Relaxed structures: ScZrP2

In ScZrP2, every Zr atom was replaced by Hf or Ta. Each began in the structure of ScZrP2, and the atoms and the lattice relaxed within its symmetry.

ScZrP2 (R-3m), relaxed in LDA (VASP):
{"group": "R-3m", "cell": {"a": 3.673, "c": 18.085}, "sites": [["P", "6c", 0, 0, 0.251], ["Sc", "3a", 0, 0, 0], ["Zr", "3b", 0, 0, 0.5]]}

ScZrP2 (R-3m), relaxed in LAK (VASP):
{"group": "R-3m", "cell": {"a": 3.768, "c": 18.551}, "sites": [["P", "6c", 0, 0, 0.2505], ["Sc", "3a", 0, 0, 0], ["Zr", "3b", 0, 0, 0.5]]}

ScZrP2 (R-3m), relaxed in TM (VASP):
{"group": "R-3m", "cell": {"a": 3.715, "c": 18.304}, "sites": [["P", "6c", 0, 0, 0.2506], ["Sc", "3a", 0, 0, 0], ["Zr", "3b", 0, 0, 0.5]]}

ScHfP2 (R-3m), relaxed in LAK (VASP):
{"group": "R-3m", "cell": {"a": 3.738, "c": 18.418}, "sites": [["Hf", "3b", 0, 0, 0.5], ["P", "6c", 0, 0, 0.249], ["Sc", "3a", 0, 0, 0]]}

ScHfP2 (R-3m), relaxed in TM (VASP):
{"group": "R-3m", "cell": {"a": 3.687, "c": 18.196}, "sites": [["Hf", "3b", 0, 0, 0.5], ["P", "6c", 0, 0, 0.2493], ["Sc", "3a", 0, 0, 0]]}

ScTaP2 (R-3m), unstable to distortion according to a learned potential, relaxed in PBEsol (our DFT code):
{"group": "R-3m", "cell": {"a": 3.591, "c": 17.857}, "sites": [["P", "6c", 0, 0, 0.2472], ["Sc", "3a", 0, 0, 0], ["Ta", "3b", 0, 0, 0.5]]}

ScTaP2 (R-3m), unstable to distortion according to a learned potential, relaxed in LDA (VASP):
{"group": "R-3m", "cell": {"a": 3.572, "c": 17.753}, "sites": [["P", "6c", 0, 0, 0.2475], ["Sc", "3a", 0, 0, 0], ["Ta", "3b", 0, 0, 0.5]]}

ScTaP2 (R-3m), unstable to distortion according to a learned potential, relaxed in LAK (VASP):
{"group": "R-3m", "cell": {"a": 3.652, "c": 18.149}, "sites": [["P", "6c", 0, 0, 0.2466], ["Sc", "3a", 0, 0, 0], ["Ta", "3b", 0, 0, 0.5]]}

ScTaP2 (R-3m), unstable to distortion according to a learned potential, relaxed in TM (VASP):
{"group": "R-3m", "cell": {"a": 3.602, "c": 17.945}, "sites": [["P", "6c", 0, 0, 0.2469], ["Sc", "3a", 0, 0, 0], ["Ta", "3b", 0, 0, 0.5]]}

ScTaP2 (R-3m), held on the lattice of ScZrP2, relaxed in r2SCAN (our DFT code):
{"group": "R-3m", "cell": {"a": 3.739, "c": 18.413}, "sites": [["P", "6c", 0, 0, 0.2453], ["Sc", "3a", 0, 0, 0], ["Ta", "3b", 0, 0, 0.5]]}

ScTaP2 (R-3m), held on the lattice of ScZrP2, relaxed in PBEsol (our DFT code):
{"group": "R-3m", "cell": {"a": 3.695, "c": 18.204}, "sites": [["P", "6c", 0, 0, 0.2459], ["Sc", "3a", 0, 0, 0], ["Ta", "3b", 0, 0, 0.5]]}

ScTaP2 (R-3m), held on the lattice of ScZrP2, relaxed in LDA (VASP):
{"group": "R-3m", "cell": {"a": 3.673, "c": 18.086}, "sites": [["P", "6c", 0, 0, 0.2462], ["Sc", "3a", 0, 0, 0], ["Ta", "3b", 0, 0, 0.5]]}

ScTaP2 (R-3m), held on the lattice of ScZrP2, relaxed in LAK (VASP):
{"group": "R-3m", "cell": {"a": 3.768, "c": 18.552}, "sites": [["P", "6c", 0, 0, 0.2454], ["Sc", "3a", 0, 0, 0], ["Ta", "3b", 0, 0, 0.5]]}

ScTaP2 (R-3m), held on the lattice of ScZrP2, relaxed in TM (VASP):
{"group": "R-3m", "cell": {"a": 3.715, "c": 18.303}, "sites": [["P", "6c", 0, 0, 0.2456], ["Sc", "3a", 0, 0, 0], ["Ta", "3b", 0, 0, 0.5]]}
